Relaxed structures: LaYC4

In LaYC4, a fraction x of the La atoms was replaced by Ca. Every composition used one cell of 24 atoms with 4 of these sites, and the atoms and the lattice relaxed.

LaYC4 (P4/nmm), relaxed in r2SCAN (VASP):
{"group": "P4/nmm", "origin": 2, "cell": {"a": 3.831, "c": 12.744}, "sites": [["C", "2c", 0.25, 0.25, 0.333], ["C", "2c", 0.25, 0.25, 0.4342], ["C", "2c", 0.25, 0.25, 0.8171], ["C", "2c", 0.25, 0.25, 0.9187], ["La", "2c", 0.25, 0.25, 0.1267], ["Y", "2c", 0.25, 0.25, 0.6256]]}

LaYC4 (P4/nmm), relaxed in PBEsol (VASP):
{"group": "P4/nmm", "origin": 2, "cell": {"a": 3.775, "c": 12.671}, "sites": [["C", "2c", 0.25, 0.25, 0.3324], ["C", "2c", 0.25, 0.25, 0.4348], ["C", "2c", 0.25, 0.25, 0.8171], ["C", "2c", 0.25, 0.25, 0.9197], ["La", "2c", 0.25, 0.25, 0.1267], ["Y", "2c", 0.25, 0.25, 0.6259]]}

CaLa3Y4C16 (I4mm), relaxed in PBEsol (VASP):
{"group": "I4mm", "cell": {"a": 5.31, "c": 25.27}, "sites": [["C", "2a", 0, 0, 0.1005], ["C", "2a", 0, 0, 0.1519], ["C", "2a", 0, 0, 0.3444], ["C", "2a", 0, 0, 0.3958], ["C", "2a", 0, 0, 0.6033], ["C", "2a", 0, 0, 0.6548], ["C", "2a", 0, 0, 0.8482], ["C", "2a", 0, 0, 0.8996], ["C", "4b", 0, 0.5, 0.0218], ["C", "4b", 0, 0.5, 0.2283], ["C", "4b", 0, 0.5, 0.2797], ["C", "4b", 0, 0.5, 0.4709], ["Ca", "2a", 0, 0, 0], ["La", "2a", 0, 0, 0.4989], ["La", "4b", 0, 0.5, 0.1261], ["Y", "2a", 0, 0, 0.2483], ["Y", "2a", 0, 0, 0.7512], ["Y", "4b", 0, 0.5, 0.3748]]}

CaLaY2C8 (Imma), relaxed in PBEsol (VASP):
{"group": "Imma", "cell": {"a": 5.281, "b": 5.281, "c": 25.168}, "sites": [["C", "4e", 0, 0.25, 0.1624], ["C", "4e", 0, 0.25, 0.2139], ["C", "4e", 0, 0.25, 0.4075], ["C", "4e", 0, 0.25, 0.4585], ["C", "4e", 0, 0.25, 0.6663], ["C", "4e", 0, 0.25, 0.7179], ["C", "4e", 0, 0.25, 0.9108], ["C", "4e", 0, 0.25, 0.9618], ["Ca", "4e", 0, 0.25, 0.0625], ["La", "4e", 0, 0.25, 0.5637], ["Y", "4e", 0, 0.25, 0.3104], ["Y", "4e", 0, 0.25, 0.8135]]}

Ca3LaY4C16 (I4mm), relaxed in PBEsol (VASP):
{"group": "I4mm", "cell": {"a": 5.255, "c": 25.077}, "sites": [["C", "2a", 0, 0, 0.024], ["C", "2a", 0, 0, 0.2244], ["C", "2a", 0, 0, 0.2762], ["C", "2a", 0, 0, 0.4698], ["C", "2a", 0, 0, 0.5205], ["C", "2a", 0, 0, 0.7284], ["C", "2a", 0, 0, 0.7803], ["C", "2a", 0, 0, 0.9734], ["C", "4b", 0, 0.5, 0.1018], ["C", "4b", 0, 0.5, 0.1529], ["C", "4b", 0, 0.5, 0.3475], ["C", "4b", 0, 0.5, 0.3992], ["Ca", "2a", 0, 0, 0.1244], ["Ca", "4b", 0, 0.5, 0.5], ["La", "2a", 0, 0, 0.6257], ["Y", "2a", 0, 0, 0.3727], ["Y", "2a", 0, 0, 0.8758], ["Y", "4b", 0, 0.5, 0.2508]]}

CaYC4 (P4/nmm), relaxed in r2SCAN (VASP):
{"group": "P4/nmm", "origin": 2, "cell": {"a": 3.747, "c": 12.593}, "sites": [["C", "2c", 0.25, 0.25, 0.3269], ["C", "2c", 0.25, 0.25, 0.4294], ["C", "2c", 0.25, 0.25, 0.8193], ["C", "2c", 0.25, 0.25, 0.9192], ["Ca", "2c", 0.25, 0.25, 0.1239], ["Y", "2c", 0.25, 0.25, 0.622]]}

CaYC4 (P4/nmm), relaxed in PBEsol (VASP):
{"group": "P4/nmm", "origin": 2, "cell": {"a": 3.694, "c": 12.495}, "sites": [["C", "2c", 0.25, 0.25, 0.3253], ["C", "2c", 0.25, 0.25, 0.429], ["C", "2c", 0.25, 0.25, 0.8187], ["C", "2c", 0.25, 0.25, 0.9201], ["Ca", "2c", 0.25, 0.25, 0.1233], ["Y", "2c", 0.25, 0.25, 0.6221]]}
